Relaxed structures: HfZrMo4

One point defect at a time was put into HfZrMo4: Zr vacancy; Mo vacancy. The perfect cell has 24 atoms. Its lattice was held, and the atoms relaxed.

A neutral Zr vacancy in HfZrMo4 (F-43m), 24-atom cell, relaxed in PBEsol (VASP):
{"group": "P-43m", "cell": {"a": 7.514}, "sites": [["Hf", "4e", 0.2492, 0.2492, 0.2492], ["Mo", "4e", 0.3746, 0.3746, 0.6254], ["Mo", "12i", 0.1243, 0.1243, 0.6265], ["Zr", "3c", 0, 0.5, 0.5]]}

A neutral Mo vacancy in HfZrMo4 (F-43m), 24-atom cell, relaxed in PBEsol (VASP):
{"group": "R3m", "cell": {"a": 10.626, "c": 13.015}, "sites": [["Hf", "3a", 0, 0, 0.7465], ["Hf", "9b", 0.0091, 0.5046, 0.7516], ["Mo", "9b", 0.0002, 0.5001, 0.375], ["Mo", "9b", 0.0806, 0.1612, 0.5332], ["Mo", "9b", 0.1612, 0.0806, 0.2165], ["Mo", "18c", 0.0001, 0.2519, 0.8751], ["Zr", "3a", 0, 0, 0.0022], ["Zr", "9b", 0.1703, 0.3406, 0.3323]]}
